CsCuCrF6 (C2/c)

The starting structure is Materials Project mp-1228892.

VASP relaxed the atoms and the lattice in PBE+U, with PBE PAW potentials (F, Cr_pv, Cu, Cs_sv), a 520 eV cutoff, Gaussian smearing of 0.05 eV, U = 3.7 eV on Cr d and 4×4×4 k-points along the computed cell's own vectors. r2SCAN was run once at that geometry, with no U, from the same starting spins. Its potential for Cr has the 3p shell in the core. The spins are collinear and spin–orbit coupling is left out, so no moment has an orbital part. An atom's moment is the part within a sphere round it, so the atoms' moments needn't add up to the cell's. In a test, such moments on V to Ni lay typically 0.2 to 0.4 μB from measured ordered moments. In a test, a search of spin orders like the one below ended with antiparallel spins for three in four known antiferromagnets, and with parallel ones for seven in eight ferromagnets.

Computing times, on virtual CPUs of a shared Intel Xeon server
Method | k-points | Work | Runs | Total CPU time
PBE+U (VASP) | 4×4×4 | 1 cell of 18 atoms, relaxed | 14 | 11 h
r2SCAN (VASP) | 4×4×4 | 1 cell of 18 atoms, fixed geometry | 1 | 5.2 h
A total includes any relaxation, mostly from another method's geometry, and further runs for band edges, spin states, other properties or references, whose cells and meshes can differ.

The PBE+U formation energy is against the pure elements, each relaxed by the same method but with no U on Cr. It includes the fitted corrections of Wang et al. (2021) that the Materials Project uses: −0.462 eV for each F and −1.999 eV for each Cr. In a test on known compounds, such values lay typically 0.05 eV per atom from measured enthalpies, and over 0.18 in one case of ten. It doesn't show whether the crystal is stable against other compounds.

Property | Method and value
Net spin moment of the 18-atom cell | PBE+U gives 0.00 μB, r2SCAN gives 0.00 μB
Formation energy | PBE+U gives −2.702 eV/atom
Volume | PBE+U gives 16.25 Å³ per atom

In PBE+U the state given has antiparallel spins that cancel, and a gap at the computed k-points. Its spins started with sizes of 4 μB on Cr and 1 μB on Cu. The crystal was first relaxed from a start with parallel spins, and two other patterns of signs were then tried at that geometry. The lower lay 6 meV per atom of Cr or Cu below the first state, so it was relaxed in its turn and is the one given. The first had parallel spins, with a net moment of 8.00 μB for this cell. So small a difference leaves the true order open. The relaxation kept the symmetry of the atoms and their starting spins. Any distortions of under 0.02 Å were then averaged out. The crystal started in the space group Imma and ended in C2/c. That change may belong to this one state at 0 K, and need not be seen in a sample.

The crystal is monoclinic (C2/c). Its 18-atom cell in POSCAR format:
CsCuCrF6
1.0
-3.5408 3.6958 5.3814
3.5409 -3.6957 5.3814
3.6827 3.8337 -5.3814
F Cr Cu Cs
12 2 2 2
Direct
0.3067 0.5567 0.75
0.9372 0.1872 0.75
0.3515 0.1866 0.7609
0.9257 0.5906 0.7391
0.3172 0.554 0.1307
0.9233 0.1865 0.3693
0.6933 0.4433 0.25
0.0628 0.8128 0.25
0.6485 0.8134 0.2391
0.0743 0.4094 0.2609
0.6828 0.446 0.8693
0.0767 0.8135 0.6307
0 0.5 0.5
0.5 0.5 0
0 0.5 0
0 0 0.5
0.3692 0.1192 0.25
0.6308 0.8808 0.75

Spin moments in μB, in the same order of atoms:
PBE+U: 0.00 0.00 −0.01 0.01 0.04 −0.04 0.00 0.00 −0.01 0.01 0.04 −0.04 2.90 −2.90 0.68 −0.68 0.00 0.00
r2SCAN: 0.00 0.00 −0.02 0.02 0.03 −0.03 0.00 0.00 −0.02 0.02 0.03 −0.03 2.85 −2.85 0.77 −0.77 0.00 0.00